BaAgFeAs2 (F222)

The starting structure is that of BaFe2As2 (I4/mmm), with 1/2 of the Fe replaced by Ag in one ordered arrangement.

How was it computed?
Structure relaxed by PBE in the program VASP. Also run on that structure: r2SCAN (VASP). Relaxed separately: the machine-learned potential PET-OMat-S.

Computing times, on virtual CPUs of a shared server
Method | k-points | One run
PBE (VASP) | 6×6×6 | 3.2 min on 12 CPUs
r2SCAN (VASP) | 6×6×6 | 4.2 min on 16 CPUs
PET-OMat-S | n/a | under 1 s on 1 CPU
One run is the wall time to compute the 10-atom cell from scratch, at fixed geometry with those k-points, plus any analysis of its bands, orbitals and charges, which differs between methods.

To within 0.02 Å, the relaxed crystal has the higher symmetry I-4m2. In a test of crystals so near a higher symmetry, about one in twenty had stopped over 1 meV per atom short of its minimum. The density of states is a broadened average over interpolated bands, and can be 20% or more from the value at the Fermi level itself. Bulk BaAgFeAs2 was computed with one antiparallel order, which can lower its symmetry. At its relaxed geometry under PBE, the parallel order ends about 265 meV per magnetic atom higher, and no other order was tried.

Where are the atoms?
The crystal is orthorhombic (F222). Its 10-atom cell in POSCAR format:
BaAgFeAs2
1.0
4.2606 4.2606 0
-4.26 4.26 0
-2.13 2.13 6.3873
Fe As Ag Ba
2 4 2 2
Direct
0.25 0 0.5
0.75 0.5 0.5
0.5 0.1379 0.7242
0.5 0.8621 0.2758
0 0.6379 0.7242
0 0.3621 0.2758
0.75 0 0.5
0.25 0.5 0.5
0 0 0
0.5 0.5 0

What is known of its stability?
At 0 K, PET-OMat-S finds no imaginary vibration in a supercell of 80 atoms.

What does the calculation predict?
Property | PBE | PET-OMat-S | r2SCAN
Formation energy (eV/atom) | −0.440 | −0.372 | n/a
Volume per atom (Å³) | 23.19 | 23.27 | n/a
Bulk modulus (GPa) | n/a | 44 | n/a
Density of states within 0.4 eV of E_F (states/eV per atom) | 0.44 | n/a | 0.28

It has no band gap in PBE, and the states at the Fermi level are mainly Fe d.